Relaxed structures: V2Sn2SSe7

The amount of P in V2Sn2SSe7 was varied, by putting it in place of one Se atom (site 5 of 7) in cells of 48, 24 and 12 atoms. In each cell the atoms and the lattice relaxed.

V2Sn2SSe7 (Cm), spin-polarized, relaxed in rVV10:
{"group": "Cm", "cell": {"a": 24.212, "b": 3.671, "c": 6.727, "beta": 104.86}, "sites": [["S", "2a", 0.1896, 0, 0.4962], ["Se", "2a", 0.0622, 0.5, 0.1961], ["Se", "2a", 0.068, 0, 0.7708], ["Se", "2a", 0.1859, 0.5, 0.0373], ["Se", "2a", 0.3123, 0.5, 0.4522], ["Se", "2a", 0.3147, 0, 0.0219], ["Se", "2a", 0.4348, 0, 0.7773], ["Se", "2a", 0.4354, 0.5, 0.239], ["Sn", "2a", 0.0078, 0.5, 0.5036], ["Sn", "2a", 0.2552, 0.5, 0.7517], ["V", "2a", 0.2414, 0, 0.2608], ["V", "2a", 0.4928, 0.5, 0.9932]]}

P substituting for Se (site 5 of 7) in V2Sn2SSe7 (Cm), 7.14% P, spin-polarized, relaxed in r2SCAN+D3(BJ):
24
Lattice="0.0294 7.1832 -0.0038 1.6385 3.6009 -6.3171 -12.3439 -1.8406 0.1898" pbc="T T T"
V -10.58 5.434 -5.994
Se -9.552 3.497 -4.838
P -0.21 3.588 -4.758
Se -9.491 7.119 -4.787
Se -0.359 7.178 -4.805
Sn -4.987 1.772 -4.603
Sn -4.987 5.353 -4.603
Sn 0.726 1.79 -3.16
Sn 0.813 5.379 -3.179
S -3.872 3.593 -3.13
S -3.848 7.184 -3.141
Se -6.906 1.761 -2.763
Se -6.889 5.35 -2.757
V -5.564 0.098 -1.51
V -5.536 3.687 -1.467
Se -10.393 1.729 -1.367
Se -1.306 1.791 -1.355
Se -10.412 5.346 -1.408
Se -1.204 5.319 -1.337
V -0.266 0.061 -0.127
Se -4.506 1.721 -0.076
Se -4.47 5.34 -0.085
Se -7.659 -0.047 0.064
Se -7.643 3.55 0.066

P substituting for Se (site 5 of 7) in V2Sn2SSe7 (Cm), 7.14% P, spin-polarized, relaxed in rVV10:
24
Lattice="0.0309 7.3755 0.0106 1.6425 3.6849 -6.4896 -12.2135 -1.8926 0.2315" pbc="T T T"
V -10.281 5.587 -6.035
Se -9.369 3.533 -5.025
P -0.154 3.677 -4.968
Se -0.294 7.349 -5.006
Se -9.206 7.226 -4.845
Sn -4.855 1.817 -4.701
Sn -4.935 5.542 -4.689
Sn 0.82 5.512 -3.282
Sn 0.732 9.201 -3.258
S -3.844 7.367 -3.054
S -3.851 3.698 -3.027
Se -6.937 1.841 -2.847
Se -6.867 5.46 -2.742
V -5.783 0.148 -1.671
Se -1.372 1.744 -1.4
V -5.397 3.787 -1.351
Se -10.264 5.489 -1.368
Se -10.223 1.757 -1.315
Se -1.136 5.403 -1.277
V -0.275 0.08 -0.205
Se -4.506 1.76 -0.14
Se -4.361 5.481 -0.089
Se -7.635 -0.008 0.031
Se -7.59 3.711 0.031

P substituting for Se (site 5 of 7) in V2Sn2SSe7 (Cm), 14.3% P, spin-polarized, relaxed in r2SCAN+D3(BJ):
12
Lattice="0 3.5987 0 -1.7811 0 6.3408 11.7658 -1.7993 -0.6081" pbc="T T T"
Se 7.653 0 -0.264
Se 4.481 1.799 -0.185
P 9.741 1.799 0.659
Se 1.087 1.799 1.24
Sn 5.483 0 1.487
Sn 10.567 0 2.378
S 6.532 1.799 2.957
Se 3.49 0 3.284
Se 8.759 0 4.344
Se 0.06 0 4.519
V 4.722 1.799 4.53
V 9.989 1.799 5.668

P substituting for Se (site 5 of 7) in V2Sn2SSe7 (Cm), 14.3% P, spin-polarized, relaxed in rVV10:
12
Lattice="0 3.6363 0 -1.6632 0 6.4954 11.818 -1.8182 -0.3895" pbc="T T T"
V 0.033 0 0.123
P 9.848 1.818 0.943
Se 1.267 1.818 1.34
Sn 5.574 0 1.555
Sn 10.775 0 2.688
S 6.571 1.818 3.174
Se 3.486 0 3.378
V 4.71 1.818 4.682
Se 0.201 0 4.812
Se 8.972 0 4.837
Se 5.904 0 6.094
Se 2.757 1.818 6.258

P substituting for Se (site 5 of 7) in V2Sn2SSe7 (Cm), 14.3% P, spin-polarized, relaxed in HSE06+D3(BJ) (doubtful):
12
Lattice="0 3.5858 0 -1.913 0 6.5032 11.6574 -1.7929 -0.8989" pbc="T T T"
Se 4.603 1.793 -0.257
Se 7.97 0 -0.09
P 9.519 1.793 0.228
Se 0.671 1.793 1.187
Sn 5.08 0 1.584
S 6.326 1.793 2.807
Se 3.235 0 3.317
Sn -0.893 1.793 3.291
Se 8.592 0 3.778
V 4.594 1.793 4.495
Se 0.157 0 4.809
V 9.568 1.793 5.225
